Relaxed structures: InSe

In InSe, one In atom in 14 (site 2 of 2) was replaced by Re or Ir. All runs used one cell of 28 atoms, in which the atoms and the lattice relaxed.

Re substituting for In (site 2 of 2) in InSe (R3m), 1 in 14, relaxed in r2SCAN+rVV10 (doubtful):
{"group": "R3", "cell": {"a": 10.588, "c": 25.2}, "sites": [["In", "3a", 0, 0, 0.2696], ["In", "9b", 0.0446, 0.8091, 0.8448], ["In", "9b", 0.048, 0.8103, 0.9551], ["In", "9b", 0.144, 0.4289, 0.2891], ["In", "9b", 0.1478, 0.4317, 0.1787], ["Re", "3a", 0, 0, 0.1631], ["Se", "3a", 0, 0, 0.006], ["Se", "3a", 0, 0, 0.792], ["Se", "9b", 0.0494, 0.8098, 0.6729], ["Se", "9b", 0.0505, 0.8114, 0.4594], ["Se", "9b", 0.1504, 0.4393, 0.7951], ["Se", "9b", 0.1525, 0.4405, 0.9996]]}

Re substituting for In (site 2 of 2) in InSe (R3m), 1 in 14, relaxed in rVV10:
{"group": "R3", "cell": {"a": 10.846, "c": 25.014}, "sites": [["In", "3a", 0, 0, 0.2688], ["In", "9b", 0.0443, 0.8084, 0.8435], ["In", "9b", 0.0484, 0.8097, 0.9567], ["In", "9b", 0.144, 0.4288, 0.2912], ["In", "9b", 0.1483, 0.432, 0.1779], ["Re", "3a", 0, 0, 0.1597], ["Se", "3a", 0, 0, 0.0078], ["Se", "3a", 0, 0, 0.7897], ["Se", "9b", 0.0498, 0.8097, 0.6761], ["Se", "9b", 0.0507, 0.8121, 0.457], ["Se", "9b", 0.1517, 0.4415, 0.7924], ["Se", "9b", 0.1539, 0.4423, 0.0016]]}

Ir substituting for In (site 2 of 2) in InSe (R3m), 1 in 14, spin-polarized, relaxed in r2SCAN+rVV10:
{"group": "R3", "cell": {"a": 10.633, "c": 24.964}, "sites": [["In", "3a", 0, 0, 0.7285], ["In", "9b", 0.0481, 0.2342, 0.3781], ["In", "9b", 0.0481, 0.2328, 0.4892], ["In", "9b", 0.1409, 0.7076, 0.8231], ["In", "9b", 0.1428, 0.7097, 0.712], ["Ir", "3a", 0, 0, 0.8334], ["Se", "3a", 0, 0, 0.2092], ["Se", "3a", 0, 0, 0.9927], ["Se", "9b", 0.0462, 0.2321, 0.8672], ["Se", "9b", 0.0463, 0.2284, 0.6692], ["Se", "9b", 0.1436, 0.7167, 0.9928], ["Se", "9b", 0.1439, 0.7152, 0.2089]]}

Ir substituting for In (site 2 of 2) in InSe (R3m), 1 in 14, spin-polarized, relaxed in rVV10:
{"group": "R3", "cell": {"a": 10.883, "c": 24.796}, "sites": [["In", "3a", 0, 0, 0.2712], ["In", "9b", 0.0425, 0.8079, 0.8424], ["In", "9b", 0.0449, 0.8096, 0.9562], ["In", "9b", 0.1463, 0.4311, 0.2903], ["In", "9b", 0.1478, 0.4332, 0.1763], ["Ir", "3a", 0, 0, 0.1637], ["Se", "3a", 0, 0, 0.0091], ["Se", "3a", 0, 0, 0.7888], ["Se", "9b", 0.0481, 0.8101, 0.4557], ["Se", "9b", 0.0504, 0.8104, 0.6763], ["Se", "9b", 0.1481, 0.4361, 0.7965], ["Se", "9b", 0.1521, 0.4399, 0.0004]]}
